Relaxed structures: ZrPd2O6

A uniaxial stress strained ZrPd2O6 along [1-100]. Positive strain is tensile. Indices refer to the conventional cell of the ordered crystal (P-31m). The atoms and the rest of the lattice relaxed, so that the only stress is the imposed one.

ZrPd2O6 (P-31m), -1% uniaxial strain along [1-100], relaxed in r2SCAN:
{"group": "C2/m", "cell": {"a": 5.102, "b": 8.732, "c": 4.556, "beta": 90.0}, "sites": [["O", "4i", 0.1585, 0.5, 0.2372], ["O", "8j", 0.1728, 0.1713, 0.2368], ["Pd", "4g", 0, 0.3332, 0], ["Zr", "2c", 0, 0, 0.5]]}

ZrPd2O6 (P-31m), -1% uniaxial strain along [1-100], relaxed in PBEsol:
{"group": "C2/m", "cell": {"a": 5.099, "b": 8.727, "c": 4.511, "beta": 90.0}, "sites": [["O", "4i", 0.1587, 0.5, 0.2374], ["O", "8j", 0.1727, 0.1713, 0.237], ["Pd", "4g", 0, 0.3332, 0], ["Zr", "2c", 0, 0, 0.5]]}

ZrPd2O6 (P-31m), -0.5% uniaxial strain along [1-100], relaxed in r2SCAN:
{"group": "C2/m", "cell": {"a": 5.097, "b": 8.776, "c": 4.543, "beta": 90.0}, "sites": [["O", "4i", 0.1579, 0.5, 0.237], ["O", "8j", 0.172, 0.1713, 0.2369], ["Pd", "4g", 0, 0.3332, 0], ["Zr", "2c", 0, 0, 0.5]]}

ZrPd2O6 (P-31m), -0.5% uniaxial strain along [1-100], relaxed in PBEsol:
{"group": "C2/m", "cell": {"a": 5.094, "b": 8.771, "c": 4.497, "beta": 90.0}, "sites": [["O", "4i", 0.1581, 0.5, 0.2373], ["O", "8j", 0.172, 0.1712, 0.2371], ["Pd", "4g", 0, 0.3333, 0], ["Zr", "2c", 0, 0, 0.5]]}

ZrPd2O6 (P-31m), +0.5% uniaxial strain along [1-100], relaxed in r2SCAN:
{"group": "C2/m", "cell": {"a": 5.087, "b": 8.865, "c": 4.516, "beta": 90.0}, "sites": [["O", "4i", 0.1568, 0.5, 0.7633], ["O", "8j", 0.1706, 0.1713, 0.7631], ["Pd", "4g", 0, 0.3334, 0], ["Zr", "2c", 0, 0, 0.5]]}

ZrPd2O6 (P-31m), +0.5% uniaxial strain along [1-100], relaxed in PBEsol:
{"group": "C2/m", "cell": {"a": 5.084, "b": 8.859, "c": 4.469, "beta": 90.0}, "sites": [["O", "4i", 0.157, 0.5, 0.7631], ["O", "8j", 0.1705, 0.1712, 0.7629], ["Pd", "4g", 0, 0.3334, 0], ["Zr", "2c", 0, 0, 0.5]]}

ZrPd2O6 (P-31m), +1% uniaxial strain along [1-100], relaxed in r2SCAN:
{"group": "C2/m", "cell": {"a": 5.083, "b": 8.909, "c": 4.503, "beta": 90.0}, "sites": [["O", "4i", 0.1563, 0.5, 0.7635], ["O", "8j", 0.1699, 0.1713, 0.763], ["Pd", "4g", 0, 0.3335, 0], ["Zr", "2c", 0, 0, 0.5]]}

ZrPd2O6 (P-31m), +1% uniaxial strain along [1-100], relaxed in PBEsol:
{"group": "C2/m", "cell": {"a": 5.08, "b": 8.903, "c": 4.456, "beta": 90.0}, "sites": [["O", "4i", 0.1564, 0.5, 0.7633], ["O", "8j", 0.1698, 0.1712, 0.7628], ["Pd", "4g", 0, 0.3335, 0], ["Zr", "2c", 0, 0, 0.5]]}

ZrPd2O6 (P-31m), +1% uniaxial strain along [1-100], other dimensions held, relaxed in r2SCAN:
{"group": "C2/m", "cell": {"a": 5.092, "b": 8.909, "c": 4.529, "beta": 90.0}, "sites": [["O", "4i", 0.1567, 0.5, 0.236], ["O", "8j", 0.17, 0.1712, 0.2364], ["Pd", "4g", 0, 0.3335, 0], ["Zr", "2c", 0, 0, 0.5]]}

ZrPd2O6 (P-31m), +1% uniaxial strain along [1-100], other dimensions held, relaxed in PBEsol:
{"group": "C2/m", "cell": {"a": 5.089, "b": 8.903, "c": 4.483, "beta": 90.0}, "sites": [["O", "4i", 0.1568, 0.5, 0.2362], ["O", "8j", 0.17, 0.1711, 0.2365], ["Pd", "4g", 0, 0.3335, 0], ["Zr", "2c", 0, 0, 0.5]]}
